TlNbO3 (Pbcm)

TlNbO3 was modelled from TlVO3 (Pbcm) by replacing V by Nb.

PBEsol: plane-wave DFT, gave the structure
HSE06: hybrid DFT, at the PBEsol geometry
SevenNet-l3i5: machine-learned potential, relaxed for itself

Computing times, on virtual CPUs of a shared Intel Xeon (Granite Rapids) server
Method | k-points | One run
PBEsol | 4×2×4 | 1.8 min on 1 CPU
HSE06 | 3×1×2 | 3.4 min on 1 CPU
SevenNet-l3i5 | n/a | under 1 s on 1 CPU
One run is the wall time to compute the 20-atom cell from scratch, at fixed geometry with those k-points, plus any analysis of its bands, orbitals and charges, which differs between methods.

The cell's proportions changed by 25% as it relaxed. A machine-learned potential finds that this structure, once disturbed, distorts and gains at least 11 meV per atom. Spin-orbit coupling is left out of the properties listed below, though the crystal holds Tl.

Property | PBEsol | HSE06 | SevenNet-l3i5
Band gap (eV) | 2.98 | 4.16 | n/a
Formation energy (eV/atom) | −2.020 | n/a | n/a
Volume per atom (Å³) | 17.69 | n/a | 19.53
Highest TO phonon at Γ (cm⁻¹) | 893 | n/a | 880

In PBEsol the gap is direct; the valence edge is mainly O p and Tl s; the conduction edge is mainly Nb d.

At 0 K, PBEsol finds it unstable, with imaginary vibration at the zone centre (down to 68i cm⁻¹).

The crystal is orthorhombic (Pbcm). Its primitive cell in fractional coordinates:
a, b, c = 6.007, 10.176, 5.788 Å; α, β, γ = 90°, 90°, 90°
O 0.6018 0.75 0.5
O 0.3982 0.25 0
O 0.3982 0.25 0.5
O 0.6018 0.75 0
O 0.3865 0.5149 0.75
O 0.3865 0.9851 0.25
O 0.6135 0.4851 0.25
O 0.6135 0.0149 0.75
O 0.1901 0.8636 0.75
O 0.1901 0.6364 0.25
O 0.8099 0.1364 0.25
O 0.8099 0.3636 0.75
Nb 0.5098 0.3546 0.75
Nb 0.5098 0.1454 0.25
Nb 0.4902 0.6454 0.25
Nb 0.4902 0.8546 0.75
Tl 0.0052 0.115 0.75
Tl 0.0052 0.385 0.25
Tl 0.9948 0.885 0.25
Tl 0.9948 0.615 0.75